Relaxed structures: MgZn3O4

Films of MgZn3O4 with (010) faces were cut to different thicknesses. Each has the bulk's composition, and bare surfaces. Indices refer to the conventional cell of the ordered crystal (P21/m). On the cubic axes of the simpler crystal in which Mg and Zn aren't told apart, (010) is of the type {110}. The in-plane lattice was held at the bulk's, and all atoms relaxed.

MgZn3O4 (P21/m), relaxed in r2SCAN+D3(BJ):
{"group": "P2_1/m", "cell": {"a": 5.182, "b": 2.997, "c": 9.934, "beta": 99.98}, "sites": [["Mg", "2e", 0.1258, 0.75, 0.1257], ["O", "2e", 0.0024, 0.25, 0.2471], ["O", "2e", 0.2437, 0.25, 0.0017], ["O", "2e", 0.2496, 0.75, 0.5005], ["O", "2e", 0.4975, 0.75, 0.2481], ["Zn", "2e", 0.1257, 0.25, 0.627], ["Zn", "2e", 0.3753, 0.75, 0.8772], ["Zn", "2e", 0.3755, 0.25, 0.3753]]}

The (010) surface of MgZn3O4 (P21/m), 4.5 Å film, relaxed in r2SCAN:
24
Lattice="9.9741 -0.0031 0 -0.9006 5.1245 0 0 0 16.0112" pbc="T T F"
O 2.084 2.668 6.543
O 7.529 0.081 6.562
Mg 1.149 0.658 6.595
O 4.732 1.234 6.553
Zn 8.374 1.917 6.578
Zn 5.656 3.176 6.581
O 9.24 3.708 6.554
Zn 2.967 4.478 6.595
O 2.437 0.044 8.006
Zn 6.142 0.648 8.006
O -0.16 1.171 8.006
Zn 3.403 1.937 8.006
O 6.978 2.632 8.006
Zn 0.662 3.193 8.006
O 4.364 3.845 8.006
Mg 7.933 4.463 8.006
O 7.529 0.081 9.449
Mg 1.149 0.658 9.416
Zn 8.374 1.917 9.433
Zn 5.656 3.176 9.431
Zn 2.967 4.478 9.416
O 4.732 1.234 9.458
O 2.084 2.668 9.468
O 9.24 3.708 9.457

The (010) surface of MgZn3O4 (P21/m), 4.5 Å film, relaxed in PBEsol:
24
Lattice="9.9726 -0.0001 0 -0.899 5.1224 0 0 0 16.0112" pbc="T T F"
O 2.083 2.66 6.548
O 7.524 0.096 6.56
Mg 1.151 0.651 6.586
O 4.725 1.219 6.559
Zn 8.371 1.927 6.577
Zn 5.662 3.199 6.57
O 9.246 3.714 6.551
Zn 2.971 4.467 6.594
O 2.435 0.032 8.006
Zn 6.136 0.658 8.006
O -0.161 1.174 8.006
Zn 3.406 1.929 8.006
O 6.974 2.639 8.006
Zn 0.663 3.187 8.006
O 4.371 3.838 8.006
Mg 7.931 4.47 8.006
Mg 1.151 0.651 9.425
Zn 8.371 1.927 9.434
Zn 5.662 3.199 9.441
Zn 2.971 4.467 9.417
O 7.524 0.096 9.451
O 4.725 1.219 9.452
O 2.083 2.66 9.463
O 9.246 3.714 9.461

The (010) surface of MgZn3O4 (P21/m), 4.5 Å film, relaxed in r2SCAN+D3(BJ):
24
Lattice="9.9348 -0.0023 0 -0.8966 5.1036 0 0 0 16.0112" pbc="T T F"
O 4.716 1.236 6.548
O 2.074 2.654 6.537
O 7.496 0.074 6.557
Mg 1.141 0.645 6.592
Zn 8.341 1.912 6.575
Zn 5.635 3.168 6.574
O 9.207 3.704 6.551
Zn 2.958 4.461 6.59
O 2.43 0.043 8.006
Zn 6.117 0.648 8.006
O -0.165 1.169 8.006
Zn 3.388 1.93 8.006
O 6.955 2.618 8.006
Zn 0.663 3.177 8.006
O 4.346 3.832 8.006
Mg 7.9 4.445 8.006
Mg 1.141 0.645 9.419
Zn 8.341 1.912 9.436
Zn 5.635 3.168 9.437
Zn 2.958 4.461 9.421
O 7.496 0.074 9.454
O 4.716 1.236 9.463
O 2.074 2.654 9.474
O 9.207 3.704 9.461

The (010) surface of MgZn3O4 (P21/m), 6.0 Å film, relaxed in r2SCAN:
32
Lattice="9.9741 -0.0031 0 -0.9006 5.1245 0 0 0 17.5169" pbc="T T F"
O 4.772 1.314 6.538
O 2.041 2.596 6.469
O 7.49 0.022 6.62
Mg 1.094 0.613 6.584
O 9.219 3.786 6.562
Zn 2.95 4.464 6.643
Zn 8.355 1.932 6.699
Zn 5.685 3.237 6.677
Zn 3.381 1.931 7.809
Zn 0.673 3.183 7.804
O 2.441 0.017 7.894
Zn 6.099 0.668 7.881
O -0.195 1.223 7.953
O 4.299 3.864 7.98
Mg 7.927 4.477 7.963
O 7.015 2.596 8.052
O 4.774 1.258 9.537
O 2.058 2.525 9.465
Mg 1.147 0.644 9.554
O 9.268 3.898 9.564
Zn 2.974 4.454 9.636
O 6.633 5.105 9.623
Zn 8.401 1.939 9.713
Zn 5.692 3.19 9.708
Zn 3.388 1.884 10.84
Zn 0.718 3.189 10.818
Zn 6.124 0.658 10.874
Mg 7.98 4.508 10.933
O 1.583 5.099 10.897
O -0.145 1.336 10.955
O 7.033 2.526 11.048
O 4.302 3.807 10.979

The (010) surface of MgZn3O4 (P21/m), 6.0 Å film, relaxed in r2SCAN+D3(BJ):
32
Lattice="9.9348 -0.0023 0 -0.8966 5.1036 0 0 0 17.5169" pbc="T T F"
O 4.752 1.314 6.533
O 2.026 2.587 6.465
O 7.46 0.021 6.621
Mg 1.086 0.611 6.583
O 9.181 3.772 6.563
Zn 2.938 4.447 6.637
Zn 8.32 1.925 6.692
Zn 5.66 3.225 6.673
Zn 3.366 1.924 7.813
Zn 0.668 3.17 7.812
O 2.428 0.017 7.895
Zn 6.073 0.667 7.889
O -0.197 1.219 7.957
O 4.279 3.85 7.979
Mg 7.894 4.46 7.967
O 6.99 2.587 8.054
Mg 1.144 0.641 9.55
O 4.759 1.251 9.538
O 2.048 2.514 9.463
O 9.235 3.882 9.56
Zn 2.965 4.435 9.627
O 6.61 5.084 9.622
Zn 8.371 1.931 9.705
Zn 5.672 3.177 9.704
Zn 3.378 1.876 10.844
Zn 0.719 3.177 10.825
Zn 6.1 0.654 10.88
Mg 7.953 4.49 10.934
O 1.578 5.08 10.896
O -0.143 1.329 10.954
O 4.287 3.787 10.984
O 7.012 2.515 11.052

The (010) surface of MgZn3O4 (P21/m), 7.5 Å film, relaxed in r2SCAN:
40
Lattice="9.9741 -0.0031 0 -0.9006 5.1245 0 0 0 19.0225" pbc="T T F"
O 2.069 2.624 6.537
O 7.505 0.035 6.574
Mg 1.136 0.626 6.61
O 4.753 1.262 6.556
Zn 8.377 1.928 6.625
Zn 5.677 3.223 6.613
O 9.256 3.764 6.56
Zn 2.965 4.469 6.631
Zn 6.13 0.656 7.936
Zn 3.405 1.928 7.919
Zn 0.674 3.187 7.916
O 2.454 0.024 7.975
O -0.189 1.204 7.974
O 7.018 2.606 7.995
O 4.331 3.845 7.995
Mg 7.933 4.47 7.956
O 7.529 0.023 9.511
Mg 1.148 0.639 9.511
O 4.75 1.26 9.511
Zn 8.421 1.916 9.511
O 2.026 2.578 9.511
Zn 5.658 3.198 9.511
O 9.266 3.828 9.511
Zn 2.926 4.481 9.511
O 2.454 0.024 11.048
O -0.189 1.204 11.048
O 7.018 2.606 11.028
O 4.331 3.845 11.028
Zn 6.13 0.656 11.087
Zn 3.405 1.928 11.104
Zn 0.674 3.187 11.106
Mg 7.933 4.47 11.066
O 7.505 0.035 12.449
Mg 1.136 0.626 12.412
Zn 8.377 1.928 12.398
Zn 5.677 3.223 12.41
Zn 2.965 4.469 12.391
O 4.753 1.262 12.467
O 2.069 2.624 12.485
O 9.256 3.764 12.462

The (010) surface of MgZn3O4 (P21/m), 7.5 Å film, relaxed in PBEsol:
40
Lattice="9.9726 -0.0001 0 -0.899 5.1224 0 0 0 19.0225" pbc="T T F"
O 2.074 2.634 6.534
O 7.505 0.043 6.572
Mg 1.138 0.627 6.599
O 4.75 1.262 6.558
Zn 8.374 1.927 6.623
Zn 5.676 3.223 6.611
O 9.253 3.754 6.554
Zn 2.969 4.47 6.635
Zn 6.13 0.659 7.936
Zn 3.404 1.928 7.918
Zn 0.673 3.184 7.913
O 2.451 0.025 7.972
O -0.186 1.2 7.972
O 7.012 2.609 7.999
O 4.339 3.843 8.001
Mg 7.931 4.47 7.955
O 7.527 0.033 9.511
Mg 1.151 0.641 9.511
O 4.742 1.257 9.511
Zn 8.426 1.917 9.511
O 2.028 2.586 9.511
Zn 5.657 3.195 9.511
O 9.266 3.821 9.511
Zn 2.922 4.481 9.511
O 7.012 2.609 11.024
O 4.339 3.843 11.022
O 2.451 0.025 11.05
Zn 6.13 0.659 11.086
O -0.186 1.2 11.051
Zn 3.404 1.928 11.105
Zn 0.673 3.184 11.109
Mg 7.931 4.47 11.068
Mg 1.138 0.627 12.424
Zn 8.374 1.927 12.4
Zn 5.676 3.223 12.411
Zn 2.969 4.47 12.387
O 7.505 0.043 12.451
O 4.75 1.262 12.465
O 2.074 2.634 12.489
O 9.253 3.754 12.468

The (010) surface of MgZn3O4 (P21/m), 7.5 Å film, relaxed in r2SCAN+D3(BJ):
40
Lattice="9.9348 -0.0023 0 -0.8966 5.1036 0 0 0 19.0225" pbc="T T F"
O 2.061 2.609 6.535
O 7.473 0.031 6.575
Mg 1.13 0.623 6.611
O 4.738 1.261 6.553
Zn 8.345 1.92 6.622
Zn 5.655 3.211 6.61
O 9.22 3.754 6.56
Zn 2.954 4.451 6.628
Zn 6.105 0.654 7.942
Zn 3.392 1.92 7.925
Zn 0.671 3.174 7.923
O 2.445 0.025 7.978
O -0.19 1.201 7.978
O 6.993 2.593 7.999
O 4.313 3.831 7.999
Mg 7.902 4.453 7.961
O 7.497 0.02 9.511
Mg 1.142 0.636 9.511
O 4.734 1.258 9.511
Zn 8.387 1.909 9.511
O 2.018 2.563 9.511
Zn 5.637 3.188 9.511
O 9.231 3.817 9.511
Zn 2.914 4.463 9.511
O 2.445 0.025 11.044
O -0.19 1.201 11.045
O 6.993 2.593 11.024
O 4.313 3.831 11.024
Zn 6.105 0.654 11.08
Zn 3.392 1.92 11.098
Zn 0.671 3.174 11.099
Mg 7.902 4.453 11.062
O 7.473 0.031 12.447
Mg 1.13 0.623 12.411
Zn 8.345 1.92 12.4
Zn 5.655 3.211 12.412
Zn 2.954 4.451 12.394
O 4.738 1.261 12.469
O 2.061 2.609 12.488
O 9.22 3.754 12.462
